Relaxed structures: Pt2CuAl

A uniaxial stress strained Pt2CuAl along [110]. Positive strain is tensile. The atoms and the rest of the lattice relaxed, so that the only stress is the imposed one.

Pt2CuAl (P4/mmm), -1.5% uniaxial strain along [110], relaxed in LDA (VASP):
{"group": "Cmmm", "cell": {"a": 5.468, "b": 5.549, "c": 3.509}, "sites": [["Al", "2a", 0, 0, 0], ["Cu", "2b", 0, 0.5, 0], ["Pt", "4f", 0.25, 0.25, 0.5]]}

Pt2CuAl (P4/mmm), +1.5% uniaxial strain along [110], relaxed in LDA (VASP):
{"group": "Cmmm", "cell": {"a": 5.55, "b": 5.634, "c": 3.439}, "sites": [["Al", "2a", 0, 0, 0], ["Cu", "2b", 0, 0.5, 0], ["Pt", "4f", 0.25, 0.25, 0.5]]}

Pt2CuAl (P4/mmm), +3% uniaxial strain along [110], relaxed in LDA (VASP):
{"group": "Cmmm", "cell": {"a": 5.546, "b": 5.718, "c": 3.407}, "sites": [["Al", "2a", 0, 0, 0], ["Cu", "2b", 0, 0.5, 0], ["Pt", "4f", 0.25, 0.25, 0.5]]}

Pt2CuAl (P4/mmm), +3% uniaxial strain along [110], other dimensions held, relaxed in LDA (VASP):
{"group": "Cmmm", "cell": {"a": 5.551, "b": 5.718, "c": 3.473}, "sites": [["Al", "2a", 0, 0, 0], ["Cu", "2b", 0, 0.5, 0], ["Pt", "4f", 0.25, 0.25, 0.5]]}
